Crystal record: Sr3Hg2SnGe (C2/c)

Sr3Hg2SnGe was modelled from Sr3Zn2Sn2 (Immm) by replacing Zn by Hg, then replacing 50% of the Sn by Ge in an ordered pattern.

How was it computed?
The geometry is from PBEsol (GPAW, 550 eV cutoff) under symmetry constraints. Single-point runs followed with r2SCAN (VASP). Values from the machine-learned potential PET-MAD-S 1.6 follow a separate relaxation.

Computing times, on virtual CPUs of a shared Intel Xeon server
Method | k-points | One run
PBEsol (GPAW) | 5×5×5 | 7 min on 8 CPUs
r2SCAN (VASP) | 5×5×5 | not given
PET-MAD-S 1.6 | n/a | under 1 s on 1 CPU
One run is the wall time to compute the 14-atom cell from scratch, at fixed geometry with those k-points, plus any analysis of its bands, orbitals and charges, which differs between methods.

The density of states is a broadened average over interpolated bands, and can be 20% or more from the value at the Fermi level itself.

Where are the atoms?
{"space_group": "C2/c (No. 15)", "abc_angstrom": [6.481, 20.286, 6.484], "angles": [90, 92.3, 90], "sites": [["Hg", "8f", 0.2372, 0.3179, 0.0077], ["Sr", "4d", 0.25, 0.75, 0], ["Sr", "4e", 0, 0.0647, 0.75], ["Sr", "4e", 0, 0.5613, 0.25], ["Sn", "4e", 0, 0.1064, 0.25], ["Ge", "4e", 0, 0.3939, 0.25]]}

What does the calculation predict?
Property | PBEsol | PET-MAD-S 1.6 | r2SCAN
Formation energy (eV/atom) | −0.560 | −0.606 | n/a
Volume per atom (Å³) | 30.42 | 31.19 | n/a
Bulk modulus (GPa) | n/a | 36 | n/a
Density of states within 0.4 eV of E_F (states/eV per atom) | 0.59 | n/a | 0.53

It has no band gap in PBEsol.

What is known of its stability?
At 0 K, PET-MAD-S 1.6 finds no imaginary vibration in a supercell of 56 atoms. Its PBEsol energy of mixing from Sr3Hg2Sn2 and Sr3Hg2Ge2 in the Immm structure is +8 meV/atom.